Crystal record: InNiAu2Sn2 (Immm)

This crystal was built from InCuAu2Sn2 (Immm; itself made from CuAuSn by substitution) by replacing Cu by Ni.

How was it computed?
Structure relaxed by PBEsol in a DFT program. Relaxed separately: r2SCAN.

Computing times, on virtual CPUs of a shared Intel Xeon (Granite Rapids) server
Method | k-points | One run
PBEsol | 10×10×10 | 3.1 min on 1 CPU
r2SCAN | 10×10×10 | 2.7 min on 1 CPU
One run is the wall time to compute the 6-atom cell from scratch, at fixed geometry with those k-points, plus any analysis of its bands, orbitals and charges, which differs between methods.

A machine-learned potential finds that this structure, once disturbed, distorts and gains at least 14 meV per atom. The density of states is a broadened average over interpolated bands, and can be 20% or more from the value at the Fermi level itself. The properties listed below are for a state with no moment on Ni.

Where are the atoms?
The crystal is orthorhombic (Immm). Its primitive cell in extended XYZ format, in Å:
6
Lattice="0 0 -4.2753 0 -3.3055 0 -8.1687 1.6528 2.1376" pbc="T T T"
Ni 0 -1.653 0
In 0 0 -2.138
Sn -5.089 0 0
Sn -3.079 -1.653 -2.138
Au -2.074 0 0
Au -6.095 -1.653 -2.138

What does the calculation predict?
Property | PBEsol | r2SCAN
Formation energy (eV/atom) | −0.117 | −0.026
Volume per atom (Å³) | 19.24 | 19.71
Density of states at E_F (states/eV per atom) | 0.45 | 0.44
Highest phonon at Γ (cm⁻¹) | 184 | n/a

It has no band gap in PBEsol. The machine-learned potential SevenNet-l3i5 has no result, as it relaxes the parent to another structure.

What is known of its stability?
At 0 K, PBEsol finds no imaginary vibration at the zone centre.